Relaxed structures: InGaAl6Sb8

In InGaAl6Sb8, every Sb atom was replaced by P or As. Each began in the structure of InGaAl6Sb8, and the atoms and the lattice relaxed within its symmetry.

InGaAl6Sb8 (Cm), relaxed in HSE06 (VASP):
{"group": "Cm", "cell": {"a": 29.817, "b": 4.382, "c": 7.587, "beta": 104.74}, "sites": [["Al", "2a", 0.2509, 0, 0.9153], ["Al", "2a", 0.2516, 0.5, 0.4207], ["Al", "2a", 0.3742, 0, 0.3743], ["Al", "2a", 0.3757, 0.5, 0.8757], ["Al", "2a", 0.4985, 0, 0.168], ["Al", "2a", 0.4992, 0.5, 0.663], ["Ga", "2a", 0.1249, 0.5, 0.6248], ["In", "2a", 0.1242, 0, 0.1235], ["Sb", "2a", 0.0269, 0, 0.0267], ["Sb", "2a", 0.0317, 0.5, 0.5319], ["Sb", "2a", 0.1577, 0, 0.8122], ["Sb", "2a", 0.1592, 0.5, 0.3378], ["Sb", "2a", 0.2811, 0, 0.2805], ["Sb", "2a", 0.2827, 0.5, 0.7838], ["Sb", "2a", 0.4056, 0, 0.0741], ["Sb", "2a", 0.4059, 0.5, 0.5707]]}

InGaAl6P8 (Cm), relaxed in HSE06 (VASP):
{"group": "Cm", "cell": {"a": 26.475, "b": 3.895, "c": 6.755, "beta": 104.77}, "sites": [["Al", "2a", 0.2514, 0, 0.9155], ["Al", "2a", 0.2523, 0.5, 0.4218], ["Al", "2a", 0.3742, 0, 0.3743], ["Al", "2a", 0.3758, 0.5, 0.876], ["Al", "2a", 0.4979, 0, 0.1676], ["Al", "2a", 0.4987, 0.5, 0.6623], ["Ga", "2a", 0.1251, 0.5, 0.6247], ["In", "2a", 0.1242, 0, 0.1236], ["P", "2a", 0.0255, 0, 0.0251], ["P", "2a", 0.0312, 0.5, 0.5311], ["P", "2a", 0.1583, 0, 0.8105], ["P", "2a", 0.1603, 0.5, 0.342], ["P", "2a", 0.2813, 0, 0.2802], ["P", "2a", 0.2829, 0.5, 0.7839], ["P", "2a", 0.4052, 0, 0.074], ["P", "2a", 0.4055, 0.5, 0.5706]]}

InGaAl6P8 (Cm), relaxed in PBEsol (VASP):
{"group": "Cm", "cell": {"a": 26.442, "b": 3.892, "c": 6.747, "beta": 104.77}, "sites": [["Al", "2a", 0.0011, 0, 0.3379], ["Al", "2a", 0.0019, 0.5, 0.8318], ["Al", "2a", 0.1241, 0, 0.1238], ["Al", "2a", 0.1259, 0.5, 0.6259], ["Al", "2a", 0.2477, 0, 0.5781], ["Al", "2a", 0.2487, 0.5, 0.0848], ["Ga", "2a", 0.3751, 0, 0.3753], ["In", "2a", 0.3759, 0.5, 0.8768], ["P", "2a", 0.0944, 0, 0.4297], ["P", "2a", 0.0947, 0.5, 0.9258], ["P", "2a", 0.217, 0, 0.2157], ["P", "2a", 0.2189, 0.5, 0.72], ["P", "2a", 0.3399, 0, 0.6576], ["P", "2a", 0.3419, 0.5, 0.1905], ["P", "2a", 0.4685, 0, 0.4683], ["P", "2a", 0.4744, 0.5, 0.9749]]}

InGaAl6P8 (Cm), relaxed in r2SCAN (VASP):
{"group": "Cm", "cell": {"a": 26.492, "b": 3.895, "c": 6.754, "beta": 104.75}, "sites": [["Al", "2a", 0.0012, 0, 0.3377], ["Al", "2a", 0.0021, 0.5, 0.8323], ["Al", "2a", 0.1243, 0, 0.1241], ["Al", "2a", 0.1258, 0.5, 0.6259], ["Al", "2a", 0.2477, 0, 0.5783], ["Al", "2a", 0.2487, 0.5, 0.0847], ["Ga", "2a", 0.375, 0, 0.3753], ["In", "2a", 0.3759, 0.5, 0.8764], ["P", "2a", 0.0944, 0, 0.4294], ["P", "2a", 0.0947, 0.5, 0.9261], ["P", "2a", 0.2171, 0, 0.2161], ["P", "2a", 0.2187, 0.5, 0.7199], ["P", "2a", 0.3396, 0, 0.6572], ["P", "2a", 0.3417, 0.5, 0.1899], ["P", "2a", 0.4687, 0, 0.4687], ["P", "2a", 0.4745, 0.5, 0.9749]]}

InGaAl6As8 (Cm), relaxed in HSE06 (VASP):
{"group": "Cm", "cell": {"a": 27.475, "b": 4.04, "c": 7.003, "beta": 104.75}, "sites": [["Al", "2a", 0.0012, 0, 0.3376], ["Al", "2a", 0.002, 0.5, 0.8325], ["Al", "2a", 0.1243, 0, 0.124], ["Al", "2a", 0.1258, 0.5, 0.6258], ["Al", "2a", 0.2478, 0, 0.5785], ["Al", "2a", 0.2487, 0.5, 0.0845], ["As", "2a", 0.0944, 0, 0.4294], ["As", "2a", 0.0947, 0.5, 0.926], ["As", "2a", 0.2171, 0, 0.2161], ["As", "2a", 0.2187, 0.5, 0.7197], ["As", "2a", 0.3399, 0, 0.6591], ["As", "2a", 0.3417, 0.5, 0.1886], ["As", "2a", 0.4688, 0, 0.4689], ["As", "2a", 0.4742, 0.5, 0.9747], ["Ga", "2a", 0.375, 0, 0.3752], ["In", "2a", 0.3759, 0.5, 0.8763]]}

InGaAl6As8 (Cm), relaxed in PBEsol (VASP):
{"group": "Cm", "cell": {"a": 27.458, "b": 4.048, "c": 6.995, "beta": 104.74}, "sites": [["Al", "2a", 0.2513, 0, 0.9156], ["Al", "2a", 0.2522, 0.5, 0.422], ["Al", "2a", 0.3741, 0, 0.3738], ["Al", "2a", 0.3759, 0.5, 0.8759], ["Al", "2a", 0.4982, 0, 0.1684], ["Al", "2a", 0.4989, 0.5, 0.6626], ["As", "2a", 0.0258, 0, 0.0259], ["As", "2a", 0.0314, 0.5, 0.5322], ["As", "2a", 0.1581, 0, 0.8098], ["As", "2a", 0.16, 0.5, 0.3408], ["As", "2a", 0.2811, 0, 0.2806], ["As", "2a", 0.283, 0.5, 0.7848], ["As", "2a", 0.4054, 0, 0.0737], ["As", "2a", 0.4056, 0.5, 0.5698], ["Ga", "2a", 0.1248, 0.5, 0.6244], ["In", "2a", 0.1241, 0, 0.123]]}

InGaAl6As8 (Cm), relaxed in r2SCAN (VASP):
{"group": "Cm", "cell": {"a": 27.484, "b": 4.044, "c": 6.997, "beta": 104.72}, "sites": [["Al", "2a", 0.0012, 0, 0.3373], ["Al", "2a", 0.002, 0.5, 0.8323], ["Al", "2a", 0.1243, 0, 0.1242], ["Al", "2a", 0.1259, 0.5, 0.6261], ["Al", "2a", 0.2478, 0, 0.5782], ["Al", "2a", 0.2487, 0.5, 0.0845], ["As", "2a", 0.0944, 0, 0.4298], ["As", "2a", 0.0946, 0.5, 0.9264], ["As", "2a", 0.2171, 0, 0.2156], ["As", "2a", 0.2188, 0.5, 0.7194], ["As", "2a", 0.3398, 0, 0.6586], ["As", "2a", 0.3417, 0.5, 0.1896], ["As", "2a", 0.4688, 0, 0.4684], ["As", "2a", 0.4743, 0.5, 0.9743], ["Ga", "2a", 0.3752, 0, 0.3756], ["In", "2a", 0.3759, 0.5, 0.8767]]}
